Relaxed structures: SiC

In SiC, one Si atom in 20 (site 2 of 5) was replaced by Nb, Ru or Ir. All runs used one cell of 40 atoms, in which the atoms and the lattice relaxed.

Nb substituting for Si (site 2 of 5) in SiC (R3m), 1 in 20, spin-polarized, relaxed in r2SCAN:
{"group": "R3m", "cell": {"a": 6.202, "c": 38.025}, "sites": [["C", "3a", 0, 0, 0.0505], ["C", "3a", 0, 0, 0.1876], ["C", "3a", 0, 0, 0.3167], ["C", "3a", 0, 0, 0.5838], ["C", "3a", 0, 0, 0.7833], ["C", "9b", 0.0022, 0.5011, 0.5843], ["C", "9b", 0.1667, 0.3334, 0.5169], ["C", "9b", 0.1667, 0.3335, 0.6502], ["C", "9b", 0.1674, 0.3347, 0.3826], ["C", "9b", 0.1787, 0.3575, 0.1149], ["Nb", "3a", 0, 0, 0.1324], ["Si", "3a", 0, 0, 0.0001], ["Si", "3a", 0, 0, 0.2668], ["Si", "3a", 0, 0, 0.5336], ["Si", "3a", 0, 0, 0.7329], ["Si", "9b", 0.0015, 0.5008, 0.5344], ["Si", "9b", 0.1668, 0.3337, 0.4668], ["Si", "9b", 0.1669, 0.3337, 0.333], ["Si", "9b", 0.1669, 0.3339, 0.6005], ["Si", "9b", 0.1693, 0.3386, 0.0658]]}

Nb substituting for Si (site 2 of 5) in SiC (R3m), 1 in 20, spin-polarized, relaxed in PBEsol:
{"group": "R3m", "cell": {"a": 6.199, "c": 37.992}, "sites": [["C", "3a", 0, 0, 0.0838], ["C", "3a", 0, 0, 0.2833], ["C", "3a", 0, 0, 0.5505], ["C", "3a", 0, 0, 0.6873], ["C", "3a", 0, 0, 0.8167], ["C", "9b", 0.002, 0.501, 0.0842], ["C", "9b", 0.1667, 0.3335, 0.0169], ["C", "9b", 0.1668, 0.3335, 0.1502], ["C", "9b", 0.1674, 0.3349, 0.8827], ["C", "9b", 0.1782, 0.3564, 0.615], ["Nb", "3a", 0, 0, 0.6326], ["Si", "3a", 0, 0, 0.0337], ["Si", "3a", 0, 0, 0.2329], ["Si", "3a", 0, 0, 0.5], ["Si", "3a", 0, 0, 0.7668], ["Si", "9b", 0.0022, 0.5011, 0.0344], ["Si", "9b", 0.1669, 0.3338, 0.833], ["Si", "9b", 0.1669, 0.3338, 0.1005], ["Si", "9b", 0.1676, 0.3351, 0.9669], ["Si", "9b", 0.1691, 0.3381, 0.5658]]}

Nb substituting for Si (site 2 of 5) in SiC (R3m), 1 in 20, spin-polarized, relaxed in r2SCAN+D3(BJ)-ATM:
{"group": "R3m", "cell": {"a": 6.187, "c": 37.932}, "sites": [["C", "3a", 0, 0, 0.1833], ["C", "3a", 0, 0, 0.3123], ["C", "3a", 0, 0, 0.4495], ["C", "3a", 0, 0, 0.7167], ["C", "3a", 0, 0, 0.9162], ["C", "9b", 0.0001, 0.5001, 0.3164], ["C", "9b", 0.0001, 0.5001, 0.1831], ["C", "9b", 0.0014, 0.5007, 0.4507], ["C", "9b", 0.0243, 0.5121, 0.7184], ["C", "9b", 0.1678, 0.3356, 0.249], ["Nb", "3a", 0, 0, 0.3675], ["Si", "3a", 0, 0, 0.2332], ["Si", "3a", 0, 0, 0.4999], ["Si", "3a", 0, 0, 0.7671], ["Si", "3a", 0, 0, 0.9664], ["Si", "9b", 0.0004, 0.5002, 0.5003], ["Si", "9b", 0.0005, 0.5003, 0.3665], ["Si", "9b", 0.0005, 0.5003, 0.2328], ["Si", "9b", 0.0052, 0.5026, 0.7675], ["Si", "9b", 0.1675, 0.3349, 0.2989]]}

Ru substituting for Si (site 2 of 5) in SiC (R3m), 1 in 20, relaxed in r2SCAN:
{"group": "R3m", "cell": {"a": 6.184, "c": 37.952}, "sites": [["C", "3a", 0, 0, 0.0837], ["C", "3a", 0, 0, 0.2834], ["C", "3a", 0, 0, 0.5502], ["C", "3a", 0, 0, 0.6859], ["C", "3a", 0, 0, 0.8167], ["C", "9b", 0.001, 0.5005, 0.084], ["C", "9b", 0.1667, 0.3334, 0.1501], ["C", "9b", 0.1668, 0.3337, 0.0169], ["C", "9b", 0.1672, 0.3343, 0.8828], ["C", "9b", 0.1743, 0.3485, 0.6158], ["Ru", "3a", 0, 0, 0.6329], ["Si", "3a", 0, 0, 0.0335], ["Si", "3a", 0, 0, 0.2332], ["Si", "3a", 0, 0, 0.4999], ["Si", "3a", 0, 0, 0.7668], ["Si", "9b", 0.0014, 0.5007, 0.034], ["Si", "9b", 0.1667, 0.3335, 0.1003], ["Si", "9b", 0.1668, 0.3336, 0.8331], ["Si", "9b", 0.1675, 0.3351, 0.9671], ["Si", "9b", 0.1681, 0.3362, 0.566]]}

Ru substituting for Si (site 2 of 5) in SiC (R3m), 1 in 20, relaxed in PBEsol:
{"group": "R3m", "cell": {"a": 6.182, "c": 37.939}, "sites": [["C", "3a", 0, 0, 0.0501], ["C", "3a", 0, 0, 0.1856], ["C", "3a", 0, 0, 0.3167], ["C", "3a", 0, 0, 0.5836], ["C", "3a", 0, 0, 0.7834], ["C", "9b", 0.0009, 0.5004, 0.584], ["C", "9b", 0.1667, 0.3333, 0.6501], ["C", "9b", 0.1668, 0.3337, 0.517], ["C", "9b", 0.1672, 0.3344, 0.3828], ["C", "9b", 0.1734, 0.3468, 0.1159], ["Ru", "3a", 0, 0, 0.133], ["Si", "3a", 0, 0, 0.2668], ["Si", "3a", 0, 0, 0.5335], ["Si", "3a", 0, 0, 0.7332], ["Si", "3a", 0, 0, 0.9999], ["Si", "9b", 0.0015, 0.5007, 0.5339], ["Si", "9b", 0.1667, 0.3334, 0.6002], ["Si", "9b", 0.1668, 0.3336, 0.3331], ["Si", "9b", 0.1678, 0.3356, 0.4671], ["Si", "9b", 0.1679, 0.3359, 0.066]]}

Ru substituting for Si (site 2 of 5) in SiC (R3m), 1 in 20, relaxed in r2SCAN+D3(BJ)-ATM:
{"group": "R3m", "cell": {"a": 6.17, "c": 37.862}, "sites": [["C", "3a", 0, 0, 0.0837], ["C", "3a", 0, 0, 0.2834], ["C", "3a", 0, 0, 0.5502], ["C", "3a", 0, 0, 0.6859], ["C", "3a", 0, 0, 0.8167], ["C", "9b", 0.001, 0.5005, 0.084], ["C", "9b", 0.1667, 0.3334, 0.1501], ["C", "9b", 0.1669, 0.3337, 0.0169], ["C", "9b", 0.1672, 0.3343, 0.8828], ["C", "9b", 0.1744, 0.3487, 0.6158], ["Ru", "3a", 0, 0, 0.6329], ["Si", "3a", 0, 0, 0.0335], ["Si", "3a", 0, 0, 0.2332], ["Si", "3a", 0, 0, 0.4999], ["Si", "3a", 0, 0, 0.7668], ["Si", "9b", 0.0014, 0.5007, 0.034], ["Si", "9b", 0.1667, 0.3335, 0.1003], ["Si", "9b", 0.1668, 0.3336, 0.8331], ["Si", "9b", 0.1676, 0.3351, 0.9671], ["Si", "9b", 0.1681, 0.3363, 0.566]]}

Ir substituting for Si (site 2 of 5) in SiC (R3m), 1 in 20, spin-polarized, relaxed in r2SCAN:
{"group": "R3m", "cell": {"a": 6.191, "c": 37.937}, "sites": [["C", "3a", 0, 0, 0.1833], ["C", "3a", 0, 0, 0.3142], ["C", "3a", 0, 0, 0.4496], ["C", "3a", 0, 0, 0.7166], ["C", "3a", 0, 0, 0.9163], ["C", "9b", 0.0002, 0.5001, 0.3163], ["C", "9b", 0.0003, 0.5001, 0.1833], ["C", "9b", 0.0012, 0.5006, 0.4506], ["C", "9b", 0.0203, 0.5101, 0.7174], ["C", "9b", 0.167, 0.3341, 0.2494], ["Ir", "3a", 0, 0, 0.3677], ["Si", "3a", 0, 0, 0.2332], ["Si", "3a", 0, 0, 0.5], ["Si", "3a", 0, 0, 0.7669], ["Si", "3a", 0, 0, 0.9664], ["Si", "9b", 0.0003, 0.5002, 0.2331], ["Si", "9b", 0.0005, 0.5003, 0.5003], ["Si", "9b", 0.0025, 0.5013, 0.3661], ["Si", "9b", 0.0044, 0.5022, 0.7673], ["Si", "9b", 0.1676, 0.3351, 0.2994]]}

Ir substituting for Si (site 2 of 5) in SiC (R3m), 1 in 20, spin-polarized, relaxed in PBEsol:
{"group": "R3m", "cell": {"a": 6.189, "c": 37.922}, "sites": [["C", "3a", 0, 0, 0.0837], ["C", "3a", 0, 0, 0.2833], ["C", "3a", 0, 0, 0.5504], ["C", "3a", 0, 0, 0.6856], ["C", "3a", 0, 0, 0.8167], ["C", "9b", 0.0006, 0.5003, 0.0839], ["C", "9b", 0.1667, 0.3335, 0.0171], ["C", "9b", 0.1668, 0.3336, 0.1501], ["C", "9b", 0.1673, 0.3346, 0.8828], ["C", "9b", 0.176, 0.3521, 0.616], ["Ir", "3a", 0, 0, 0.6323], ["Si", "3a", 0, 0, 0.0336], ["Si", "3a", 0, 0, 0.2331], ["Si", "3a", 0, 0, 0.4999], ["Si", "3a", 0, 0, 0.7668], ["Si", "9b", 0.0018, 0.5009, 0.0339], ["Si", "9b", 0.1668, 0.3336, 0.1002], ["Si", "9b", 0.1669, 0.3339, 0.833], ["Si", "9b", 0.1682, 0.3364, 0.9673], ["Si", "9b", 0.1687, 0.3375, 0.5661]]}

Ir substituting for Si (site 2 of 5) in SiC (R3m), 1 in 20, spin-polarized, relaxed in r2SCAN+D3(BJ)-ATM:
{"group": "R3m", "cell": {"a": 6.177, "c": 37.845}, "sites": [["C", "3a", 0, 0, 0.0837], ["C", "3a", 0, 0, 0.2834], ["C", "3a", 0, 0, 0.5505], ["C", "3a", 0, 0, 0.6858], ["C", "3a", 0, 0, 0.8167], ["C", "9b", 0.0007, 0.5004, 0.084], ["C", "9b", 0.1668, 0.3336, 0.017], ["C", "9b", 0.1668, 0.3336, 0.1501], ["C", "9b", 0.1673, 0.3346, 0.8827], ["C", "9b", 0.1769, 0.3539, 0.6159], ["Ir", "3a", 0, 0, 0.6323], ["Si", "3a", 0, 0, 0.0336], ["Si", "3a", 0, 0, 0.2331], ["Si", "3a", 0, 0, 0.5], ["Si", "3a", 0, 0, 0.7668], ["Si", "9b", 0.0018, 0.5009, 0.0339], ["Si", "9b", 0.1668, 0.3337, 0.1002], ["Si", "9b", 0.1669, 0.3339, 0.833], ["Si", "9b", 0.168, 0.3359, 0.9673], ["Si", "9b", 0.1689, 0.3378, 0.566]]}
